Relaxed structures: GaAl5As4Sb2

Shear strain was applied to GaAl5As4Sb2 between [0001] and [1-100]. The strain is the decrease of the right angle between them, in hundredths of a radian. Indices refer to the conventional cell of the ordered crystal (P3m1). Only the atoms relaxed in the strained cells.

GaAl5As4Sb2 (P3m1), relaxed in HSE06 (VASP):
{"group": "P3m1", "cell": {"a": 4.118, "c": 20.383}, "sites": [["Al", "1a", 0, 0, 0.4935], ["Al", "1a", 0, 0, 0.8338], ["Al", "1c", "2/3", "1/3", 0.0144], ["Al", "1c", "2/3", "1/3", 0.334], ["Al", "1c", "2/3", "1/3", 0.6527], ["As", "1a", 0, 0, 0.296], ["As", "1a", 0, 0, 0.6148], ["As", "1c", "2/3", "1/3", 0.1355], ["As", "1c", "2/3", "1/3", 0.4553], ["Ga", "1a", 0, 0, 0.1745], ["Sb", "1a", 0, 0, 0.964], ["Sb", "1c", "2/3", "1/3", 0.7835]]}

GaAl5As4Sb2 (P3m1), relaxed in PBEsol (GPAW):
{"group": "P3m1", "cell": {"a": 4.118, "c": 20.386}, "sites": [["Al", "1a", 0, 0, 0.4934], ["Al", "1a", 0, 0, 0.834], ["Al", "1c", "2/3", "1/3", 0.0147], ["Al", "1c", "2/3", "1/3", 0.3337], ["Al", "1c", "2/3", "1/3", 0.6528], ["As", "1a", 0, 0, 0.296], ["As", "1a", 0, 0, 0.615], ["As", "1c", "2/3", "1/3", 0.1357], ["As", "1c", "2/3", "1/3", 0.4552], ["Ga", "1a", 0, 0, 0.1743], ["Sb", "1a", 0, 0, 0.9638], ["Sb", "1c", "2/3", "1/3", 0.7833]]}

GaAl5As4Sb2 (P3m1), relaxed in revTPSS (VASP):
{"group": "P3m1", "cell": {"a": 4.123, "c": 20.415}, "sites": [["Al", "1a", 0, 0, 0.4932], ["Al", "1a", 0, 0, 0.834], ["Al", "1c", "2/3", "1/3", 0.0153], ["Al", "1c", "2/3", "1/3", 0.3336], ["Al", "1c", "2/3", "1/3", 0.6523], ["As", "1a", 0, 0, 0.2959], ["As", "1a", 0, 0, 0.6146], ["As", "1c", "2/3", "1/3", 0.1362], ["As", "1c", "2/3", "1/3", 0.455], ["Ga", "1a", 0, 0, 0.1746], ["Sb", "1a", 0, 0, 0.9642], ["Sb", "1c", "2/3", "1/3", 0.7831]]}

GaAl5As4Sb2 (P3m1), relaxed in MS0 (VASP):
{"group": "P3m1", "cell": {"a": 4.134, "c": 20.469}, "sites": [["Al", "1a", 0, 0, 0.4935], ["Al", "1a", 0, 0, 0.834], ["Al", "1c", "2/3", "1/3", 0.0145], ["Al", "1c", "2/3", "1/3", 0.3336], ["Al", "1c", "2/3", "1/3", 0.653], ["As", "1a", 0, 0, 0.2956], ["As", "1a", 0, 0, 0.6148], ["As", "1c", "2/3", "1/3", 0.1355], ["As", "1c", "2/3", "1/3", 0.4549], ["Ga", "1a", 0, 0, 0.1744], ["Sb", "1a", 0, 0, 0.9643], ["Sb", "1c", "2/3", "1/3", 0.7838]]}

GaAl5As4Sb2 (P3m1), +1.8% shear strain between [0001] and [1-100], relaxed in HSE06 (VASP):
{"group": "Cm", "cell": {"a": 7.13, "b": 4.116, "c": 20.376, "beta": 91.03}, "sites": [["Al", "2a", 0.0012, 0, 0.4936], ["Al", "2a", 0.0018, 0, 0.8338], ["Al", "2a", 0.3325, 0, 0.0144], ["Al", "2a", 0.3339, 0, 0.334], ["Al", "2a", 0.3355, 0, 0.6527], ["As", "2a", 0.0009, 0, 0.6148], ["As", "2a", 0.3316, 0, 0.1355], ["As", "2a", 0.3334, 0, 0.4553], ["As", "2a", 0.4994, 0.5, 0.296], ["Ga", "2a", 0.4994, 0.5, 0.1745], ["Sb", "2a", 0.3332, 0, 0.7835], ["Sb", "2a", 0.4973, 0.5, 0.964]]}

GaAl5As4Sb2 (P3m1), +1.8% shear strain between [0001] and [1-100], relaxed in PBEsol (GPAW):
{"group": "Cm", "cell": {"a": 7.133, "b": 4.118, "c": 20.387, "beta": 91.03}, "sites": [["Al", "2a", 0.0013, 0, 0.4934], ["Al", "2a", 0.0023, 0, 0.834], ["Al", "2a", 0.3318, 0, 0.0147], ["Al", "2a", 0.334, 0, 0.3337], ["Al", "2a", 0.3356, 0, 0.6528], ["As", "2a", 0.0009, 0, 0.615], ["As", "2a", 0.3316, 0, 0.1357], ["As", "2a", 0.3334, 0, 0.4552], ["As", "2a", 0.4995, 0.5, 0.2961], ["Ga", "2a", 0.4996, 0.5, 0.1743], ["Sb", "2a", 0.3335, 0, 0.7833], ["Sb", "2a", 0.4967, 0.5, 0.9638]]}

GaAl5As4Sb2 (P3m1), +1.8% shear strain between [0001] and [1-100], relaxed in r2SCAN (VASP):
{"group": "Cm", "cell": {"a": 7.135, "b": 4.119, "c": 20.418, "beta": 91.03}, "sites": [["Al", "2a", 0.0012, 0, 0.4935], ["Al", "2a", 0.0017, 0, 0.8339], ["Al", "2a", 0.3324, 0, 0.0148], ["Al", "2a", 0.3338, 0, 0.3339], ["Al", "2a", 0.3355, 0, 0.6526], ["As", "2a", 0.0009, 0, 0.6146], ["As", "2a", 0.3318, 0, 0.1356], ["As", "2a", 0.3334, 0, 0.455], ["As", "2a", 0.4994, 0.5, 0.2959], ["Ga", "2a", 0.4996, 0.5, 0.1748], ["Sb", "2a", 0.3332, 0, 0.7833], ["Sb", "2a", 0.4971, 0.5, 0.9641]]}

GaAl5As4Sb2 (P3m1), +3.6% shear strain between [0001] and [1-100], relaxed in HSE06 (VASP):
{"group": "Cm", "cell": {"a": 7.131, "b": 4.116, "c": 20.379, "beta": 92.06}, "sites": [["Al", "2a", 0.0025, 0, 0.4936], ["Al", "2a", 0.0037, 0, 0.8338], ["Al", "2a", 0.3314, 0, 0.0144], ["Al", "2a", 0.3343, 0, 0.334], ["Al", "2a", 0.3375, 0, 0.6527], ["As", "2a", 0.0016, 0, 0.6149], ["As", "2a", 0.3301, 0, 0.1354], ["As", "2a", 0.3336, 0, 0.4553], ["As", "2a", 0.4987, 0.5, 0.296], ["Ga", "2a", 0.499, 0.5, 0.1745], ["Sb", "2a", 0.3333, 0, 0.7835], ["Sb", "2a", 0.4943, 0.5, 0.9639]]}

GaAl5As4Sb2 (P3m1), +3.6% shear strain between [0001] and [1-100], relaxed in PBEsol (GPAW):
{"group": "Cm", "cell": {"a": 7.133, "b": 4.118, "c": 20.39, "beta": 92.06}, "sites": [["Al", "2a", 0.0026, 0, 0.4934], ["Al", "2a", 0.0046, 0, 0.834], ["Al", "2a", 0.3302, 0, 0.0147], ["Al", "2a", 0.3345, 0, 0.3337], ["Al", "2a", 0.3377, 0, 0.6529], ["As", "2a", 0.0017, 0, 0.615], ["As", "2a", 0.33, 0, 0.1357], ["As", "2a", 0.3335, 0, 0.4552], ["As", "2a", 0.4988, 0.5, 0.296], ["Ga", "2a", 0.4992, 0.5, 0.1743], ["Sb", "2a", 0.3338, 0, 0.7834], ["Sb", "2a", 0.4933, 0.5, 0.9637]]}

GaAl5As4Sb2 (P3m1), +3.6% shear strain between [0001] and [1-100], relaxed in r2SCAN (VASP):
{"group": "Cm", "cell": {"a": 7.136, "b": 4.119, "c": 20.421, "beta": 92.06}, "sites": [["Al", "2a", 0.0025, 0, 0.4935], ["Al", "2a", 0.0037, 0, 0.8339], ["Al", "2a", 0.3313, 0, 0.0148], ["Al", "2a", 0.3342, 0, 0.3339], ["Al", "2a", 0.3375, 0, 0.6526], ["As", "2a", 0.0016, 0, 0.6146], ["As", "2a", 0.3304, 0, 0.1356], ["As", "2a", 0.3336, 0, 0.455], ["As", "2a", 0.4986, 0.5, 0.2959], ["Ga", "2a", 0.4992, 0.5, 0.1748], ["Sb", "2a", 0.3333, 0, 0.7833], ["Sb", "2a", 0.4941, 0.5, 0.964]]}

GaAl5As4Sb2 (P3m1), +5.4% shear strain between [0001] and [1-100], relaxed in HSE06 (VASP):
{"group": "Cm", "cell": {"a": 7.132, "b": 4.116, "c": 20.383, "beta": 93.09}, "sites": [["Al", "2a", 0.0039, 0, 0.4936], ["Al", "2a", 0.0059, 0, 0.8339], ["Al", "2a", 0.3301, 0, 0.0144], ["Al", "2a", 0.3347, 0, 0.334], ["Al", "2a", 0.3395, 0, 0.6528], ["As", "2a", 0.0022, 0, 0.6149], ["As", "2a", 0.3286, 0, 0.1354], ["As", "2a", 0.3339, 0, 0.4553], ["As", "2a", 0.4978, 0.5, 0.296], ["Ga", "2a", 0.4986, 0.5, 0.1745], ["Sb", "2a", 0.3337, 0, 0.7835], ["Sb", "2a", 0.491, 0.5, 0.9638]]}

GaAl5As4Sb2 (P3m1), +5.4% shear strain between [0001] and [1-100], relaxed in PBEsol (GPAW):
{"group": "Cm", "cell": {"a": 7.135, "b": 4.118, "c": 20.394, "beta": 93.09}, "sites": [["Al", "2a", 0.0045, 0, 0.4935], ["Al", "2a", 0.0075, 0, 0.8341], ["Al", "2a", 0.3279, 0, 0.0146], ["Al", "2a", 0.3349, 0, 0.3337], ["Al", "2a", 0.3404, 0, 0.653], ["As", "2a", 0.003, 0, 0.615], ["As", "2a", 0.3278, 0, 0.1356], ["As", "2a", 0.3342, 0, 0.4552], ["As", "2a", 0.4978, 0.5, 0.296], ["Ga", "2a", 0.4983, 0.5, 0.1743], ["Sb", "2a", 0.3347, 0, 0.7834], ["Sb", "2a", 0.489, 0.5, 0.9635]]}

GaAl5As4Sb2 (P3m1), +5.4% shear strain between [0001] and [1-100], relaxed in r2SCAN (VASP):
{"group": "Cm", "cell": {"a": 7.137, "b": 4.119, "c": 20.425, "beta": 93.09}, "sites": [["Al", "2a", 0.0038, 0, 0.4935], ["Al", "2a", 0.0059, 0, 0.834], ["Al", "2a", 0.3301, 0, 0.0148], ["Al", "2a", 0.3345, 0, 0.3339], ["Al", "2a", 0.3393, 0, 0.6526], ["As", "2a", 0.0021, 0, 0.6146], ["As", "2a", 0.3292, 0, 0.1356], ["As", "2a", 0.3338, 0, 0.455], ["As", "2a", 0.4977, 0.5, 0.2959], ["Ga", "2a", 0.4991, 0.5, 0.1748], ["Sb", "2a", 0.3336, 0, 0.7833], ["Sb", "2a", 0.4909, 0.5, 0.9639]]}

GaAl5As4Sb2 (P3m1), +5.4% shear strain between [0001] and [1-100], relaxed in revTPSS (VASP):
{"group": "Cm", "cell": {"a": 7.145, "b": 4.124, "c": 20.422, "beta": 93.09}, "sites": [["Al", "2a", 0.0051, 0, 0.4932], ["Al", "2a", 0.0092, 0, 0.8343], ["Al", "2a", 0.3265, 0, 0.0153], ["Al", "2a", 0.3344, 0, 0.3336], ["Al", "2a", 0.3419, 0, 0.6525], ["As", "2a", 0.0044, 0, 0.6146], ["As", "2a", 0.3263, 0, 0.1361], ["As", "2a", 0.3348, 0, 0.455], ["As", "2a", 0.4972, 0.5, 0.2959], ["Ga", "2a", 0.4964, 0.5, 0.1745], ["Sb", "2a", 0.3365, 0, 0.7832], ["Sb", "2a", 0.4873, 0.5, 0.9639]]}
